Relaxed structures: AlGaN2

One point defect at a time was put into AlGaN2: Ga-on-Al antisite (site 1 of 2); Al vacancy (site 2 of 2). The perfect cell has 32 atoms. Its lattice was held, and the atoms relaxed.

A neutral Ga-on-Al antisite (site 1 of 2) in AlGaN2 (P3m1), 32-atom cell, relaxed in PBEsol (Quantum ESPRESSO):
{"group": "P3m1", "cell": {"a": 6.296, "c": 10.189}, "sites": [["Al", "1c", "2/3", "1/3", 0.4954], ["Al", "3d", 0.1672, 0.3345, 0.4967], ["Al", "3d", 0.5001, 0.0002, 0.2518], ["Ga", "1a", 0, 0, 0.2523], ["Ga", "1a", 0, 0, 0.7464], ["Ga", "1c", "2/3", "1/3", 0.0024], ["Ga", "3d", 0.1669, 0.3338, 0.0013], ["Ga", "3d", 0.5002, 0.0005, 0.7466], ["N", "1a", 0, 0, 0.4434], ["N", "1a", 0, 0, 0.9385], ["N", "1c", "2/3", "1/3", 0.1953], ["N", "1c", "2/3", "1/3", 0.6815], ["N", "3d", 0.0002, 0.5001, 0.4382], ["N", "3d", 0.1669, 0.3338, 0.6825], ["N", "3d", 0.17, 0.34, 0.1932], ["N", "3d", 0.5003, 0.0006, 0.938]]}

A neutral Al vacancy (site 2 of 2) in AlGaN2 (P3m1), 32-atom cell, spin-polarized, relaxed in PBEsol (Quantum ESPRESSO):
{"group": "P3m1", "cell": {"a": 6.296, "c": 10.189}, "sites": [["Al", "1b", "1/3", "2/3", 0.2507], ["Al", "3d", 0.0051, 0.5025, 0.4986], ["Al", "3d", 0.3348, 0.1674, 0.251], ["Ga", "1a", 0, 0, 0.0024], ["Ga", "1b", "1/3", "2/3", 0.7484], ["Ga", "3d", 0.0005, 0.5003, 0.0018], ["Ga", "3d", 0.3338, 0.1669, 0.7445], ["N", "1a", 0, 0, 0.1962], ["N", "1a", 0, 0, 0.699], ["N", "1b", "1/3", "2/3", 0.4381], ["N", "1b", "1/3", "2/3", 0.9384], ["N", "3d", 0.0015, 0.5007, 0.1922], ["N", "3d", 0.0016, 0.5008, 0.684], ["N", "3d", 0.3337, 0.1669, 0.9387], ["N", "3d", 0.3718, 0.1859, 0.433]]}
